Computed properties of LaAg4Ga2 (I4/mmm)

LaAg4Ga2 was derived from LaAg4Al2 (I4/mmm) by replacing Al by Ga.

We optimised the atoms and lattice with plane-wave r2SCAN in our DFT code, keeping the symmetry. For comparison we relaxed it with the hybrid HSE06 (our DFT code) and PBEsol (our DFT code).

Computing times, on virtual CPUs of a shared AMD EPYC server
Method | k-points | One run
r2SCAN (our DFT code) | 9×9×9 | 55 s on 1 CPU
PBEsol (our DFT code) | 9×9×9 | 45 s on 1 CPU
rMS-RPBEl (VASP) | 9×9×9 | not given
r2SCAN+D3(BJ)-ATM+SOC (our DFT code) | 9×9×9 | 54 s on 2 CPUs
HSE06 (our DFT code) | 7×7×7 | 31 s on 8 CPUs
One run is the wall time to compute the 7-atom cell from scratch, at fixed geometry with those k-points, plus any analysis of its bands, orbitals and charges, which differs between methods.

The resistivity is only the part that phonons cause in a perfect, ordered crystal, by the Boltzmann equation with harmonic phonons and no thermal expansion. In tests, half of 74 compounds measured 1.1 to 2 times r2SCAN's value, or 1.2 to 2.1 times PBEsol's, in part from their defects. A quarter measured more, carbides often several times as much, and a few about a third less than was computed. The mean over directions is the inverse of the mean conductivity, and is near a polycrystal's value. HSE06 tends to make a metal's bands too wide and its moments too large, so a GGA is often nearer to measurement. The density of states is a broadened average over interpolated bands, and can be 20% or more from the value at the Fermi level itself.

Tetragonal, I4/mmm (No. 139), with a = 7.071 Å, c = 5.439 Å
Ga 4d (0, 1/2, 1/4)
Ag 8h (0.305, 0.305, 0)
La 2a (0, 0, 0)

Formation energy (eV/atom): r2SCAN gives −0.203, HSE06 gives −0.233, PBEsol gives −0.233
Volume per atom (Å³): r2SCAN gives 19.43, HSE06 gives 19.73, PBEsol gives 18.82
Resistivity from phonons at 300 K (mean over directions), in μΩ cm: r2SCAN gives 36.6, PBEsol gives 29.2
Bulk modulus (GPa): PBEsol gives 91
Density of states at E_F (states/eV per atom): r2SCAN gives 0.38, HSE06 gives 0.30, PBEsol gives 0.39
Shear modulus (GPa): PBEsol gives 27

It has no band gap in r2SCAN. It has none in HSE06 either. The machine-learned potential PET-OMat-S disagrees on the bulk modulus, giving 65 GPa.

At 0 K, r2SCAN finds no imaginary vibration in a supercell of 56 atoms, though the machine-learned potential PET-OMat-S finds a vibration that is very soft or unstable.